Relaxed structures: Ti4GeC3

In Ti4GeC3, every Ti atom was replaced by Sn or Ta. Each began in the structure of Ti4GeC3, and the atoms and the lattice relaxed within its symmetry.

Ti4GeC3 (P-43m), relaxed in r2SCAN+rVV10 (VASP):
{"group": "P-43m", "cell": {"a": 4.96}, "sites": [["C", "3d", 0, 0, 0.5], ["Ge", "1b", 0.5, 0.5, 0.5], ["Ti", "4e", 0.2168, 0.2168, 0.2168]]}

Ta4GeC3 (P-43m), unstable to distortion according to a learned potential, relaxed in r2SCAN+rVV10 (VASP):
{"group": "P-43m", "cell": {"a": 5.051}, "sites": [["C", "3d", 0, 0, 0.5], ["Ge", "1b", 0.5, 0.5, 0.5], ["Ta", "4e", 0.2113, 0.2113, 0.2113]]}

Ta4GeC3 (P-43m), held on the lattice of Ti4GeC3, relaxed in PBE (VASP):
{"group": "P-43m", "cell": {"a": 4.98}, "sites": [["C", "3d", 0, 0, 0.5], ["Ge", "1b", 0.5, 0.5, 0.5], ["Ta", "4e", 0.212, 0.212, 0.212]]}
